Relaxed structures: NbC

Films of NbC with (10-10) faces were cut to different thicknesses. Each has the bulk's composition, and bare surfaces. The in-plane lattice was held at the bulk's, and all atoms relaxed.

NbC (P63/mmc), relaxed in PBE (GPAW):
{"group": "P6_3/mmc", "cell": {"a": 3.705, "c": 4.424}, "sites": [["C", "2d", "1/3", "2/3", 0.75], ["Nb", "2c", "1/3", "2/3", 0.25]]}

The (10-10) surface of NbC (P63/mmc), 6.4 Å film, relaxed in PBE (GPAW):
8
Lattice="3.7053 0 0 0 4.4242 0 0 0 17.2749" pbc="T T F"
C 1.853 0.277 6.455
Nb 1.853 2.489 6.689
Nb 0 0.277 7.499
C 0 2.489 7.597
C 0 0.277 9.678
Nb 0 2.489 9.776
Nb 1.853 0.277 10.586
C 1.853 2.489 10.82

The (10-10) surface of NbC (P63/mmc), 9.6 Å film, relaxed in PBE (GPAW):
12
Lattice="3.7053 0 0 0 4.4242 0 0 0 20.481" pbc="T T F"
C 1.853 0.277 6.449
Nb 1.853 2.489 6.685
Nb 0 0.277 7.52
C 0 2.489 7.575
C 0 0.277 9.677
Nb 0 2.489 9.736
Nb 1.853 0.277 10.745
C 1.853 2.489 10.804
C 1.853 0.277 12.906
Nb 1.853 2.489 12.961
Nb 0 0.277 13.796
C 0 2.489 14.032

The (10-10) surface of NbC (P63/mmc), 12.8 Å film, relaxed in PBE (GPAW):
16
Lattice="3.7053 0 0 0 4.4242 0 0 0 23.6871" pbc="T T F"
C 1.853 0.277 6.452
Nb 1.853 2.489 6.681
Nb 0 0.277 7.524
C 0 2.489 7.57
C 0 0.277 9.687
Nb 0 2.489 9.722
Nb 1.853 0.277 10.766
C 1.853 2.489 10.791
C 1.853 0.277 12.896
Nb 1.853 2.489 12.921
Nb 0 0.277 13.965
C 0 2.489 14.001
C 0 0.277 16.117
Nb 0 2.489 16.163
Nb 1.853 0.277 17.007
C 1.853 2.489 17.235
